Computed properties of K3NaAu8 (P3m1)

K3NaAu8 was modelled from KAu2 (P63/mmc) by replacing 25% of the K by Na in an ordered pattern.

The geometry is from PBE (VASP, 450 eV cutoff) under symmetry constraints. Values from the machine-learned potential PET-MAD-S 1.6 follow a separate relaxation.

Computing times, on virtual CPUs of a shared server
Method | k-points | One run
PBE (VASP) | 6×6×3 | 3.2 min on 1 CPU
PET-MAD-S 1.6 | n/a | under 1 s on 1 CPU
One run is the wall time to compute the 12-atom cell from scratch, at fixed geometry with those k-points, plus any analysis of its bands, orbitals and charges, which differs between methods.

The density of states is a broadened average over interpolated bands, and can be 20% or more from the value at the Fermi level itself.

data_K3NaAu8
_symmetry_space_group_name_H-M 'P3m1'
_symmetry_Int_Tables_number 156
_cell_length_a 5.724
_cell_length_b 5.724
_cell_length_c 9.719
_cell_angle_alpha 90
_cell_angle_beta 90
_cell_angle_gamma 120
loop_
_atom_site_label
_atom_site_fract_x
_atom_site_fract_y
_atom_site_fract_z
Na1 0.3333 0.6667 0.5648
K1 0.6667 0.3333 0.0622
K2 0.6667 0.3333 0.4397
K3 0.3333 0.6667 0.9344
Au1 0.3355 0.1677 0.7437
Au2 0.1682 0.3363 0.2556
Au3 0 0 0.5007
Au4 0 0 0.0003

Property | PBE | PET-MAD-S 1.6
Formation energy (eV/atom) | −0.310 | −0.329
Volume per atom (Å³) | 22.98 | 22.28
Bulk modulus (GPa) | n/a | 63
Density of states within 0.4 eV of E_F (states/eV per atom) | 0.24 | n/a

It has no band gap in PBE, and the states at the Fermi level are mainly Au d, Au p and Au s.

At 0 K, PET-MAD-S 1.6 finds no imaginary vibration in a supercell of 48 atoms. Its PBE energy of mixing from KAu2 and NaAu2 in the P63/mmc structure is +7 meV/atom.